V2MnNi (P4/mmm)

This crystal was modelled from V2MnCo (P4/mmm; itself made from TiFe by substitution) by replacing Co by Ni.

Method
Quantum ESPRESSO relaxed the cell in PBEsol, with GBRV 1.5 ultrasoft PBEsol pseudopotentials, cutoffs of 45 Ry for the orbitals and 360 Ry for the density, and Gaussian smearing of 0.1 eV. A copy was also relaxed with the machine-learned potential SevenNet-l3i5.

Computing times, on virtual CPUs of a shared Intel Xeon server
Method | k-points | One run
PBEsol (Quantum ESPRESSO) | 12×12×6 | 1.9 min on 2 CPUs
r2SCAN (VASP) | 12×12×6 | not given
SevenNet-l3i5 | n/a | under 1 s on 1 CPU
One run is the wall time to compute the 4-atom cell from scratch, at fixed geometry with those k-points, plus any analysis of its bands, orbitals and charges, which differs between methods.

A machine-learned potential finds that this structure, once disturbed, distorts and gains at least 15 meV per atom. The properties listed below are for a state with no moment on Mn or Ni. The formation energy's elemental references include antiferromagnetic fcc Mn. The Fermi velocity is from interpolated bands, which at times puts it 10 to 20% too low. The density of states is a broadened average over interpolated bands, and can be 20% or more from the value at the Fermi level itself.

Structure
The crystal is tetragonal (P4/mmm). Its primitive cell in extended XYZ format, in Å:
4
Lattice="2.8877 0 0 0 2.8877 0 0 0 5.5522" pbc="T T T"
V 0 0 4.204
V 0 0 1.348
Mn 1.444 1.444 0
Ni 1.444 1.444 2.776

Properties
Property | Method and value
Formation energy (eV/atom) | PBEsol gives −0.148, SevenNet-l3i5 gives −0.194
Volume per atom (Å³) | PBEsol gives 11.57, SevenNet-l3i5 gives 12.40
Bulk modulus (GPa) | SevenNet-l3i5 gives 166
Density of states at E_F (states/eV per atom) | PBEsol gives 1.29
Mean Fermi velocity (10⁵ m/s) | PBEsol gives 2.4

It has no band gap in PBEsol, and the states at the Fermi level are mainly V d and Ni d.

Stability
At 0 K, SevenNet-l3i5 finds no imaginary vibration in a supercell of 16 atoms.